Relaxed structures: La2YLu3O9

One point defect at a time was put into La2YLu3O9: Y vacancy; Lu-on-La antisite (site 2 of 2). The perfect cell has 60 atoms. Its lattice was held, and the atoms relaxed.

La2YLu3O9 (P3m1), relaxed in r2SCAN+rVV10:
{"group": "P3m1", "cell": {"a": 3.708, "c": 17.528}, "sites": [["La", "1b", "1/3", "2/3", 0.5806], ["La", "1b", "1/3", "2/3", 0.9294], ["Lu", "1a", 0, 0, 0.0975], ["Lu", "1a", 0, 0, 0.4078], ["Lu", "1b", "1/3", "2/3", 0.254], ["O", "1a", 0, 0, 0.2202], ["O", "1a", 0, 0, 0.533], ["O", "1a", 0, 0, 0.8818], ["O", "1b", "1/3", "2/3", 0.1242], ["O", "1b", "1/3", "2/3", 0.4338], ["O", "1b", "1/3", "2/3", 0.7812], ["O", "1c", "2/3", "1/3", 0.0134], ["O", "1c", "2/3", "1/3", 0.3257], ["O", "1c", "2/3", "1/3", 0.6648], ["Y", "1a", 0, 0, 0.7525]]}

A neutral Y vacancy in La2YLu3O9 (P3m1), 60-atom cell, spin-polarized, relaxed in r2SCAN:
{"group": "P3m1", "cell": {"a": 7.431, "c": 17.653}, "sites": [["La", "1c", "2/3", "1/3", 0.5744], ["La", "1c", "2/3", "1/3", 0.9323], ["La", "3d", 0.165, 0.33, 0.5935], ["La", "3d", 0.165, 0.33, 0.9249], ["Lu", "1a", 0, 0, 0.0982], ["Lu", "1a", 0, 0, 0.4128], ["Lu", "1c", "2/3", "1/3", 0.2535], ["Lu", "3d", 0.003, 0.5015, 0.0967], ["Lu", "3d", 0.003, 0.5015, 0.4096], ["Lu", "3d", 0.1689, 0.3378, 0.2545], ["O", "1a", 0, 0, 0.2261], ["O", "1a", 0, 0, 0.5377], ["O", "1a", 0, 0, 0.8814], ["O", "1b", "1/3", "2/3", 0.016], ["O", "1b", "1/3", "2/3", 0.3258], ["O", "1b", "1/3", "2/3", 0.6674], ["O", "1c", "2/3", "1/3", 0.1229], ["O", "1c", "2/3", "1/3", 0.4383], ["O", "1c", "2/3", "1/3", 0.7918], ["O", "3d", 0.0006, 0.5003, 0.8816], ["O", "3d", 0.0043, 0.5021, 0.219], ["O", "3d", 0.0212, 0.5106, 0.5337], ["O", "3d", 0.164, 0.3281, 0.4275], ["O", "3d", 0.165, 0.3301, 0.1261], ["O", "3d", 0.1752, 0.3505, 0.7715], ["O", "3d", 0.3303, 0.1652, 0.0128], ["O", "3d", 0.3573, 0.1787, 0.3254], ["O", "3d", 0.3768, 0.1884, 0.6609], ["Y", "3d", 0.5083, 0.0166, 0.7519]]}

A neutral Y vacancy in La2YLu3O9 (P3m1), 60-atom cell, spin-polarized, relaxed in PBEsol:
{"group": "P3m1", "cell": {"a": 7.397, "c": 17.452}, "sites": [["La", "1c", "2/3", "1/3", 0.5749], ["La", "1c", "2/3", "1/3", 0.9326], ["La", "3d", 0.1652, 0.3303, 0.9237], ["La", "3d", 0.1653, 0.3306, 0.593], ["Lu", "1a", 0, 0, 0.096], ["Lu", "1a", 0, 0, 0.4128], ["Lu", "1c", "2/3", "1/3", 0.253], ["Lu", "3d", 0.0032, 0.5016, 0.0957], ["Lu", "3d", 0.0043, 0.5021, 0.4096], ["Lu", "3d", 0.1677, 0.3354, 0.2539], ["O", "1a", 0, 0, 0.2237], ["O", "1a", 0, 0, 0.5381], ["O", "1a", 0, 0, 0.8833], ["O", "1b", "1/3", "2/3", 0.0154], ["O", "1b", "1/3", "2/3", 0.3274], ["O", "1b", "1/3", "2/3", 0.6634], ["O", "1c", "2/3", "1/3", 0.1228], ["O", "1c", "2/3", "1/3", 0.4372], ["O", "1c", "2/3", "1/3", 0.7913], ["O", "3d", 0.0032, 0.5016, 0.2195], ["O", "3d", 0.0181, 0.5091, 0.5337], ["O", "3d", 0.1644, 0.3287, 0.4303], ["O", "3d", 0.1655, 0.331, 0.1254], ["O", "3d", 0.1768, 0.3537, 0.7742], ["O", "3d", 0.3305, 0.1653, 0.0127], ["O", "3d", 0.3489, 0.1745, 0.3255], ["O", "3d", 0.3746, 0.1873, 0.6595], ["O", "3d", 0.5008, 0.0015, 0.8824], ["Y", "3d", 0.5063, 0.0126, 0.7528]]}

A neutral Lu-on-La antisite (site 2 of 2) in La2YLu3O9 (P3m1), 60-atom cell, relaxed in r2SCAN (doubtful: a reported test of magnetic order or of stability may not show what is said of it):
{"group": "P3m1", "cell": {"a": 7.431, "c": 17.653}, "sites": [["La", "1a", 0, 0, 0.9302], ["La", "3d", 0.5008, 0.0016, 0.929], ["La", "3d", 0.5021, 0.0042, 0.5788], ["Lu", "1a", 0, 0, 0.2608], ["Lu", "1a", 0, 0, 0.592], ["Lu", "1b", "1/3", "2/3", 0.0923], ["Lu", "1b", "1/3", "2/3", 0.4081], ["Lu", "3d", 0.0141, 0.5071, 0.2541], ["Lu", "3d", 0.3327, 0.1663, 0.1007], ["Lu", "3d", 0.3413, 0.1706, 0.4092], ["O", "1a", 0, 0, 0.123], ["O", "1a", 0, 0, 0.3918], ["O", "1a", 0, 0, 0.7867], ["O", "1b", "1/3", "2/3", 0.2102], ["O", "1b", "1/3", "2/3", 0.5395], ["O", "1b", "1/3", "2/3", 0.8797], ["O", "1c", "2/3", "1/3", 0.0105], ["O", "1c", "2/3", "1/3", 0.334], ["O", "1c", "2/3", "1/3", 0.6573], ["O", "3d", 0.0001, 0.5001, 0.7769], ["O", "3d", 0.1526, 0.3053, 0.6645], ["O", "3d", 0.1697, 0.3394, 0.013], ["O", "3d", 0.1922, 0.3843, 0.3263], ["O", "3d", 0.2953, 0.1476, 0.5325], ["O", "3d", 0.3261, 0.163, 0.2254], ["O", "3d", 0.334, 0.167, 0.8813], ["O", "3d", 0.5027, 0.0054, 0.1246], ["O", "3d", 0.5037, 0.0073, 0.4422], ["Y", "1b", "1/3", "2/3", 0.7536], ["Y", "3d", 0.3268, 0.1634, 0.7515]]}

A neutral Lu-on-La antisite (site 2 of 2) in La2YLu3O9 (P3m1), 60-atom cell, relaxed in PBEsol (doubtful: a reported test of magnetic order or of stability may not show what is said of it):
{"group": "P3m1", "cell": {"a": 7.397, "c": 17.452}, "sites": [["La", "1a", 0, 0, 0.9302], ["La", "3d", 0.5008, 0.0016, 0.9286], ["La", "3d", 0.5021, 0.0041, 0.5797], ["Lu", "1a", 0, 0, 0.2607], ["Lu", "1a", 0, 0, 0.5925], ["Lu", "1b", "1/3", "2/3", 0.0912], ["Lu", "1b", "1/3", "2/3", 0.4087], ["Lu", "3d", 0.0141, 0.507, 0.2541], ["Lu", "3d", 0.3326, 0.1663, 0.0997], ["Lu", "3d", 0.3416, 0.1708, 0.4094], ["O", "1a", 0, 0, 0.1222], ["O", "1a", 0, 0, 0.3921], ["O", "1a", 0, 0, 0.7867], ["O", "1b", "1/3", "2/3", 0.2101], ["O", "1b", "1/3", "2/3", 0.5402], ["O", "1b", "1/3", "2/3", 0.8798], ["O", "1c", "2/3", "1/3", 0.0095], ["O", "1c", "2/3", "1/3", 0.3342], ["O", "1c", "2/3", "1/3", 0.6576], ["O", "3d", 0.0001, 0.5, 0.7775], ["O", "3d", 0.1535, 0.307, 0.6648], ["O", "3d", 0.1694, 0.3388, 0.0119], ["O", "3d", 0.1918, 0.3836, 0.3266], ["O", "3d", 0.2966, 0.1483, 0.5333], ["O", "3d", 0.3265, 0.1632, 0.2252], ["O", "3d", 0.3337, 0.1668, 0.8813], ["O", "3d", 0.5025, 0.005, 0.1237], ["O", "3d", 0.5035, 0.0069, 0.4427], ["Y", "1b", "1/3", "2/3", 0.7534], ["Y", "3d", 0.327, 0.1635, 0.7518]]}

A neutral Lu-on-La antisite (site 2 of 2) in La2YLu3O9 (P3m1), 60-atom cell, relaxed in r2SCAN+rVV10 (doubtful: a reported test of magnetic order or of stability may not show what is said of it):
{"group": "P3m1", "cell": {"a": 7.416, "c": 17.528}, "sites": [["La", "1a", 0, 0, 0.9304], ["La", "3d", 0.5008, 0.0015, 0.9291], ["La", "3d", 0.5021, 0.0043, 0.5789], ["Lu", "1a", 0, 0, 0.2606], ["Lu", "1a", 0, 0, 0.5918], ["Lu", "1b", "1/3", "2/3", 0.0923], ["Lu", "1b", "1/3", "2/3", 0.4082], ["Lu", "3d", 0.0131, 0.5066, 0.2543], ["Lu", "3d", 0.3325, 0.1663, 0.1003], ["Lu", "3d", 0.3406, 0.1703, 0.4086], ["O", "1a", 0, 0, 0.1232], ["O", "1a", 0, 0, 0.3925], ["O", "1a", 0, 0, 0.7864], ["O", "1b", "1/3", "2/3", 0.2108], ["O", "1b", "1/3", "2/3", 0.5393], ["O", "1b", "1/3", "2/3", 0.8799], ["O", "1c", "2/3", "1/3", 0.011], ["O", "1c", "2/3", "1/3", 0.3331], ["O", "1c", "2/3", "1/3", 0.6583], ["O", "3d", 0.0004, 0.5002, 0.7772], ["O", "3d", 0.1533, 0.3066, 0.6644], ["O", "3d", 0.169, 0.3381, 0.0133], ["O", "3d", 0.1911, 0.3822, 0.3267], ["O", "3d", 0.2953, 0.1476, 0.5325], ["O", "3d", 0.3265, 0.1632, 0.2256], ["O", "3d", 0.3341, 0.167, 0.8814], ["O", "3d", 0.5026, 0.0051, 0.1244], ["O", "3d", 0.5037, 0.0074, 0.4418], ["Y", "1b", "1/3", "2/3", 0.7529], ["Y", "3d", 0.3273, 0.1637, 0.7513]]}
